Crystal record: CdZnPF (P-6m2)

CdZnPF was derived from CdHgAsCl (P3m1; itself made from CdS by substitution) by replacing Cl by F, then replacing As by P, then replacing Hg by Zn.

LDA: plane-wave DFT (VASP), gave the structure
PET-MAD-S 1.6: machine-learned potential, relaxed for itself

Computing times, on virtual CPUs of a shared server
Method | k-points | One run
LDA (VASP) | 11×11×8 | 58 s on 1 CPU
PET-MAD-S 1.6 | n/a | under 1 s on 1 CPU
One run is the wall time to compute the 4-atom cell from scratch, at fixed geometry with those k-points, plus any analysis of its bands, orbitals and charges, which differs between methods.

The density of states is a broadened average over interpolated bands, and can be 20% or more from the value at the Fermi level itself. The formation energy's elemental references include orthorhombic P.

Formation energy (eV/atom): LDA gives −0.919, PET-MAD-S 1.6 gives −1.056
Volume per atom (Å³): LDA gives 17.70, PET-MAD-S 1.6 gives 18.49
Bulk modulus (GPa): PET-MAD-S 1.6 gives 74
Density of states at E_F (states/eV per atom): LDA gives 0.10

It has no band gap in LDA.

At 0 K, PET-MAD-S 1.6 finds no imaginary vibration in a supercell of 32 atoms.

The crystal is hexagonal (P-6m2). Its primitive cell in POSCAR format:
CdZnPF
1.0
4.0355 0 0
-2.0177 3.4948 0
0 0 5.0204
F P Cd Zn
1 1 1 1
Direct
0 0 0.9385
0.6667 0.3333 0.4385
0.6667 0.3333 0.9385
0 0 0.4385